Crystal record: ScGa3Al4N8 (R-3m)

This crystal was modelled from ScAlN2 (R-3m; itself made from ScN by substitution) by replacing 75% of the Sc by Ga in an ordered pattern.

VASP relaxed the cell in PBE, with PBE PAW potentials (N, Al, Sc_sv, Ga_d), a 520 eV cutoff, Gaussian smearing of 0.02 eV. A copy was also relaxed with the machine-learned potential PET-OMat-S.

Computing times, on virtual CPUs of a shared server
Method | k-points | One run
PBE (VASP) | 5×5×5 | 2.8 min on 1 CPU
PET-OMat-S | n/a | under 1 s on 1 CPU
One run is the wall time to compute the 16-atom cell from scratch, at fixed geometry with those k-points, plus any analysis of its bands, orbitals and charges, which differs between methods.

In PBE, the valence edge lies off the points of symmetry and was only roughly located, which at times puts the hole mass 10% or more off.

data_ScGa3Al4N8
_symmetry_space_group_name_H-M 'R-3m'
_symmetry_Int_Tables_number 166
_cell_length_a 5.944
_cell_length_b 5.944
_cell_length_c 14.645
_cell_angle_alpha 90
_cell_angle_beta 90
_cell_angle_gamma 120
loop_
_atom_site_label
_atom_site_fract_x
_atom_site_fract_y
_atom_site_fract_z
N1 0.1638 0.3275 0.0776
N2 0 0 0.2537
Al1 0 0.5 0
Al2 0 0 0
Ga1 0 0.5 0.5
Sc1 0 0 0.5

Sc has 6 N at 2.18 Å; Al has 6 N at 2.03 to 2.07 Å; Ga has 6 N at 2.14 Å.

Property | PBE | PET-OMat-S
Band gap (eV) | 1.83 | n/a
Formation energy (eV/atom) | −0.802 | −0.854
Volume per atom (Å³) | 9.33 | 9.33
Bulk modulus (GPa) | n/a | 213
Harmonic-mean electron mass (m_e) | 0.303 | n/a
Harmonic-mean hole mass (m_e) | 0.67 | n/a

In PBE the gap is nearly direct in this ordered cell; the valence edge is mainly N p; the conduction edge is mainly Ga s and Al s.

At 0 K, PET-OMat-S finds no imaginary vibration at the zone centre. Its PBE energy of mixing from ScAlN2 and GaAlN2 in the R-3m structure is +10 meV/atom.